Relaxed structures: ZnTe

A uniaxial stress strained ZnTe along [111]. Positive strain is tensile. The atoms and the rest of the lattice relaxed, so that the only stress is the imposed one.

ZnTe (F-43m), relaxed in PBE+D3 (VASP):
{"group": "F-43m", "cell": {"a": 6.105}, "sites": [["Te", "4d", 0.25, 0.25, 0.75], ["Zn", "4b", 0, 0, 0.5]]}

ZnTe (F-43m), relaxed in vdW-DF-C09 (SIESTA):
{"group": "F-43m", "cell": {"a": 6.142}, "sites": [["Te", "4c", 0.25, 0.25, 0.25], ["Zn", "4b", 0, 0, 0.5]]}

ZnTe (F-43m), +1% uniaxial strain along [111], relaxed in PBEsol (Quantum ESPRESSO):
{"group": "R3m", "cell": {"a": 4.28, "c": 10.609}, "sites": [["Te", "3a", 0, 0, 0.7493], ["Zn", "3a", 0, 0, 0.5007]]}

ZnTe (F-43m), +1% uniaxial strain along [111], relaxed in PBE+D3 (VASP):
{"group": "R3m", "cell": {"a": 4.307, "c": 10.681}, "sites": [["Te", "3a", 0, 0, 0.7493], ["Zn", "3a", 0, 0, 0.5007]]}

ZnTe (F-43m), +1% uniaxial strain along [111], relaxed in vdW-DF-C09 (SIESTA):
{"group": "R3m", "cell": {"a": 4.333, "c": 10.745}, "sites": [["Te", "3a", 0, 0, 0.7492], ["Zn", "3a", 0, 0, 0.5008]]}

ZnTe (F-43m), +2% uniaxial strain along [111], relaxed in PBEsol (Quantum ESPRESSO):
{"group": "R3m", "cell": {"a": 4.273, "c": 10.714}, "sites": [["Te", "3a", 0, 0, 0.7487], ["Zn", "3a", 0, 0, 0.5013]]}

ZnTe (F-43m), +2% uniaxial strain along [111], relaxed in PBE+D3 (VASP):
{"group": "R3m", "cell": {"a": 4.298, "c": 10.787}, "sites": [["Te", "3a", 0, 0, 0.2514], ["Zn", "3a", 0, 0, 0.4986]]}

ZnTe (F-43m), +2% uniaxial strain along [111], relaxed in vdW-DF-C09 (SIESTA):
{"group": "R3m", "cell": {"a": 4.324, "c": 10.852}, "sites": [["Te", "3a", 0, 0, 0.7486], ["Zn", "3a", 0, 0, 0.5014]]}

ZnTe (F-43m), +3% uniaxial strain along [111], relaxed in PBEsol (Quantum ESPRESSO):
{"group": "R3m", "cell": {"a": 4.265, "c": 10.819}, "sites": [["Te", "3a", 0, 0, 0.2518], ["Zn", "3a", 0, 0, 0.4982]]}

ZnTe (F-43m), +3% uniaxial strain along [111], relaxed in PBE+D3 (VASP):
{"group": "R3m", "cell": {"a": 4.289, "c": 10.892}, "sites": [["Te", "3a", 0, 0, 0.2519], ["Zn", "3a", 0, 0, 0.4981]]}

ZnTe (F-43m), +3% uniaxial strain along [111], relaxed in vdW-DF-C09 (SIESTA):
{"group": "R3m", "cell": {"a": 4.311, "c": 10.958}, "sites": [["Te", "3a", 0, 0, 0.7479], ["Zn", "3a", 0, 0, 0.5021]]}

ZnTe (F-43m), +3% uniaxial strain along [111], other dimensions held, relaxed in PBEsol (Quantum ESPRESSO):
{"group": "R3m", "cell": {"a": 4.288, "c": 10.819}, "sites": [["Te", "3a", 0, 0, 0.2515], ["Zn", "3a", 0, 0, 0.4985]]}

ZnTe (F-43m), +3% uniaxial strain along [111], other dimensions held, relaxed in PBE+D3 (VASP):
{"group": "R3m", "cell": {"a": 4.317, "c": 10.892}, "sites": [["Te", "3a", 0, 0, 0.7485], ["Zn", "3a", 0, 0, 0.5015]]}

ZnTe (F-43m), +3% uniaxial strain along [111], other dimensions held, relaxed in vdW-DF-C09 (SIESTA):
{"group": "R3m", "cell": {"a": 4.343, "c": 10.958}, "sites": [["Te", "3a", 0, 0, 0.7484], ["Zn", "3a", 0, 0, 0.5016]]}
